TlNiSnO4 (P-3m1)

The starting structure is that of Tl2WO4 (P-3m1), with the Tl on one of its sites replaced by Ni, and W replaced by Sn.

VASP relaxed the atoms and the lattice in PBE+U, with PBE PAW potentials (O, Ni_pv, Sn_d, Tl_d), a 520 eV cutoff, Gaussian smearing of 0.05 eV, U = 6.2 eV on Ni d and 4×4×2 k-points along the computed cell's own vectors. r2SCAN was run once at that geometry, with no U, from the same starting spins. The spins are collinear and spin–orbit coupling is left out, so no moment has an orbital part. An atom's moment is the part within a sphere round it, so the atoms' moments needn't add up to the cell's. In a test, such moments on V to Ni lay typically 0.2 to 0.4 μB from measured ordered moments. In a test, a search of spin orders like the one below ended with antiparallel spins for three in four known antiferromagnets, and with parallel ones for seven in eight ferromagnets.

Computing times, on virtual CPUs of a shared Intel Xeon server
Method | k-points | Work | Runs | Total CPU time
PBE+U (VASP) | 4×4×2 | 1 cell of 28 atoms, relaxed | 14 | 8.8 h
r2SCAN (VASP) | 4×4×2 | 1 cell of 28 atoms, fixed geometry | 1 | 73 min
A total includes any relaxation, mostly from another method's geometry, and further runs for band edges, spin states, other properties or references, whose cells and meshes can differ.

A machine-learned potential finds that the relaxed structure, once disturbed, distorts and gains about 348 meV per atom or more. The atoms moved far, or the cell changed much in shape, as it relaxed. So its bonds may not be those of the starting structure. The PBE+U formation energy is against the pure elements, each relaxed by the same method but with no U on Ni. It includes the fitted corrections of Wang et al. (2021) that the Materials Project uses: −0.687 eV for each O and −2.541 eV for each Ni. In a test on known compounds, such values lay typically 0.05 eV per atom from measured enthalpies, and over 0.18 in one case of ten. It doesn't show whether the crystal is stable against other compounds.

The crystal is trigonal (P-3m1). Its 28-atom cell in POSCAR format:
TlNiSnO4
1.0
6.1901 0 0
-3.095 5.3607 0
0 0 13.0341
O Ni Sn Tl
16 4 4 4
Direct
0.8143 0.1857 0.4194
0.8143 0.6287 0.4194
0.3713 0.1857 0.4194
0.6287 0.8143 0.0806
0.1857 0.3713 0.0806
0.1857 0.8143 0.0806
0.6667 0.3333 0.1785
0.3333 0.6667 0.3215
0.8143 0.1857 0.9194
0.8143 0.6287 0.9194
0.3713 0.1857 0.9194
0.6287 0.8143 0.5806
0.1857 0.3713 0.5806
0.1857 0.8143 0.5806
0.6667 0.3333 0.6785
0.3333 0.6667 0.8215
0.3333 0.6667 0.4699
0.6667 0.3333 0.0301
0.3333 0.6667 0.9699
0.6667 0.3333 0.5301
0.3333 0.6667 0.1743
0.6667 0.3333 0.3257
0.3333 0.6667 0.6743
0.6667 0.3333 0.8257
0 0 0.25
0 0 0
0 0 0.75
0 0 0.5

Spin moments in μB, in the same order of atoms:
PBE+U: 0.03 0.03 0.03 −0.03 −0.03 −0.03 −0.03 0.03 −0.03 −0.03 −0.03 0.03 0.03 0.03 0.03 −0.03 1.79 −1.79 −1.79 1.79 0.00 0.00 0.00 0.00 0.00 0.00 0.00 0.00
r2SCAN: 0.06 0.06 0.06 −0.06 −0.06 −0.06 −0.05 0.05 −0.06 −0.06 −0.06 0.06 0.06 0.06 0.05 −0.05 1.66 −1.66 −1.66 1.66 0.00 0.00 0.00 0.00 0.00 0.00 0.00 0.00

Property | Method and value
Net spin moment of the 28-atom cell | PBE+U gives 0.00 μB, r2SCAN gives 0.00 μB
Formation energy | PBE+U gives −1.055 eV/atom
Volume | PBE+U gives 15.45 Å³ per atom

In PBE+U the state given has antiparallel spins that cancel, and a gap at the computed k-points. Its spins started with sizes of 1 μB on Ni. The cell was doubled to hold this order. The crystal was first relaxed from a start with parallel spins, and two other patterns of signs were then tried at that geometry. The lower lay 2 meV per atom of Ni below the first state, so it was relaxed in its turn and is the one given. The first had parallel spins, with a net moment of 8.00 μB for this cell. So small a difference leaves the true order open. The relaxation kept the symmetry of the atoms and their starting spins. Any distortions of under 0.02 Å were then averaged out.